Relaxed structures: In3Al2P3Sb2

A uniaxial stress strained In3Al2P3Sb2 along [100]. Positive strain is tensile. Indices refer to the conventional cell of the ordered crystal (Imm2). The atoms and the rest of the lattice relaxed, so that the only stress is the imposed one.

In3Al2P3Sb2 (Imm2), -1% uniaxial strain along [100], relaxed in r2SCAN (VASP):
{"group": "Imm2", "cell": {"a": 4.201, "b": 4.244, "c": 30.058}, "sites": [["Al", "2a", 0, 0, 0.0468], ["Al", "2a", 0, 0, 0.2482], ["In", "2a", 0, 0, 0.4577], ["In", "2a", 0, 0, 0.636], ["In", "2a", 0, 0, 0.8604], ["P", "2b", 0, 0.5, 0.007], ["P", "2b", 0, 0.5, 0.4094], ["P", "2b", 0, 0.5, 0.5873], ["Sb", "2b", 0, 0.5, 0.1962], ["Sb", "2b", 0, 0.5, 0.8009]]}

In3Al2P3Sb2 (Imm2), -1% uniaxial strain along [100], relaxed in PBEsol (VASP):
{"group": "Imm2", "cell": {"a": 4.191, "b": 4.234, "c": 29.885}, "sites": [["Al", "2b", 0, 0.5, 0.0467], ["Al", "2b", 0, 0.5, 0.2482], ["In", "2b", 0, 0.5, 0.4577], ["In", "2b", 0, 0.5, 0.6358], ["In", "2b", 0, 0.5, 0.8607], ["P", "2a", 0, 0, 0.0069], ["P", "2a", 0, 0, 0.4095], ["P", "2a", 0, 0, 0.5873], ["Sb", "2a", 0, 0, 0.1959], ["Sb", "2a", 0, 0, 0.8012]]}

In3Al2P3Sb2 (Imm2), -0.5% uniaxial strain along [100], relaxed in r2SCAN (VASP):
{"group": "Imm2", "cell": {"a": 4.222, "b": 4.244, "c": 29.98}, "sites": [["Al", "2b", 0, 0.5, 0.0469], ["Al", "2b", 0, 0.5, 0.2483], ["In", "2b", 0, 0.5, 0.4578], ["In", "2b", 0, 0.5, 0.6361], ["In", "2b", 0, 0.5, 0.8606], ["P", "2a", 0, 0, 0.0069], ["P", "2a", 0, 0, 0.4093], ["P", "2a", 0, 0, 0.5872], ["Sb", "2a", 0, 0, 0.1961], ["Sb", "2a", 0, 0, 0.8009]]}

In3Al2P3Sb2 (Imm2), -0.5% uniaxial strain along [100], relaxed in PBEsol (VASP):
{"group": "Imm2", "cell": {"a": 4.212, "b": 4.234, "c": 29.804}, "sites": [["Al", "2a", 0, 0, 0.0468], ["Al", "2a", 0, 0, 0.2483], ["In", "2a", 0, 0, 0.4579], ["In", "2a", 0, 0, 0.6358], ["In", "2a", 0, 0, 0.8608], ["P", "2b", 0, 0.5, 0.0069], ["P", "2b", 0, 0.5, 0.4095], ["P", "2b", 0, 0.5, 0.5871], ["Sb", "2b", 0, 0.5, 0.1958], ["Sb", "2b", 0, 0.5, 0.8012]]}

In3Al2P3Sb2 (Imm2), +0.5% uniaxial strain along [100], relaxed in r2SCAN (VASP):
{"group": "Imm2", "cell": {"a": 4.243, "b": 4.264, "c": 29.822}, "sites": [["Al", "2b", 0, 0.5, 0.2515], ["Al", "2b", 0, 0.5, 0.4531], ["In", "2b", 0, 0.5, 0.0419], ["In", "2b", 0, 0.5, 0.6392], ["In", "2b", 0, 0.5, 0.8639], ["P", "2a", 0, 0, 0.4131], ["P", "2a", 0, 0, 0.5907], ["P", "2a", 0, 0, 0.9932], ["Sb", "2a", 0, 0, 0.1992], ["Sb", "2a", 0, 0, 0.8041]]}

In3Al2P3Sb2 (Imm2), +0.5% uniaxial strain along [100], relaxed in PBEsol (VASP):
{"group": "Imm2", "cell": {"a": 4.233, "b": 4.254, "c": 29.639}, "sites": [["Al", "2a", 0, 0, 0.2515], ["Al", "2a", 0, 0, 0.4531], ["In", "2a", 0, 0, 0.0419], ["In", "2a", 0, 0, 0.6389], ["In", "2a", 0, 0, 0.8641], ["P", "2b", 0, 0.5, 0.4132], ["P", "2b", 0, 0.5, 0.5906], ["P", "2b", 0, 0.5, 0.9932], ["Sb", "2b", 0, 0.5, 0.199], ["Sb", "2b", 0, 0.5, 0.8044]]}

In3Al2P3Sb2 (Imm2), +1% uniaxial strain along [100], relaxed in r2SCAN (VASP):
{"group": "Imm2", "cell": {"a": 4.243, "b": 4.286, "c": 29.742}, "sites": [["Al", "2b", 0, 0.5, 0.2515], ["Al", "2b", 0, 0.5, 0.453], ["In", "2b", 0, 0.5, 0.0418], ["In", "2b", 0, 0.5, 0.639], ["In", "2b", 0, 0.5, 0.8639], ["P", "2a", 0, 0, 0.4133], ["P", "2a", 0, 0, 0.5907], ["P", "2a", 0, 0, 0.9932], ["Sb", "2a", 0, 0, 0.1993], ["Sb", "2a", 0, 0, 0.8043]]}

In3Al2P3Sb2 (Imm2), +1% uniaxial strain along [100], relaxed in PBEsol (VASP):
{"group": "Imm2", "cell": {"a": 4.233, "b": 4.276, "c": 29.555}, "sites": [["Al", "2a", 0, 0, 0.2515], ["Al", "2a", 0, 0, 0.4531], ["In", "2a", 0, 0, 0.0417], ["In", "2a", 0, 0, 0.6388], ["In", "2a", 0, 0, 0.8641], ["P", "2b", 0, 0.5, 0.4134], ["P", "2b", 0, 0.5, 0.5906], ["P", "2b", 0, 0.5, 0.9933], ["Sb", "2b", 0, 0.5, 0.199], ["Sb", "2b", 0, 0.5, 0.8046]]}

In3Al2P3Sb2 (Imm2), +1% uniaxial strain along [100], other dimensions held, relaxed in r2SCAN (VASP):
{"group": "Imm2", "cell": {"a": 4.243, "b": 4.286, "c": 29.904}, "sites": [["Al", "2b", 0, 0.5, 0.2515], ["Al", "2b", 0, 0.5, 0.453], ["In", "2b", 0, 0.5, 0.0419], ["In", "2b", 0, 0.5, 0.6391], ["In", "2b", 0, 0.5, 0.8638], ["P", "2a", 0, 0, 0.4132], ["P", "2a", 0, 0, 0.5908], ["P", "2a", 0, 0, 0.9933], ["Sb", "2a", 0, 0, 0.1993], ["Sb", "2a", 0, 0, 0.8042]]}

In3Al2P3Sb2 (Imm2), +1% uniaxial strain along [100], other dimensions held, relaxed in PBEsol (VASP):
{"group": "Imm2", "cell": {"a": 4.234, "b": 4.276, "c": 29.722}, "sites": [["Al", "2b", 0, 0.5, 0.2514], ["Al", "2b", 0, 0.5, 0.453], ["In", "2b", 0, 0.5, 0.0418], ["In", "2b", 0, 0.5, 0.6389], ["In", "2b", 0, 0.5, 0.864], ["P", "2a", 0, 0, 0.4132], ["P", "2a", 0, 0, 0.5907], ["P", "2a", 0, 0, 0.9934], ["Sb", "2a", 0, 0, 0.199], ["Sb", "2a", 0, 0, 0.8045]]}
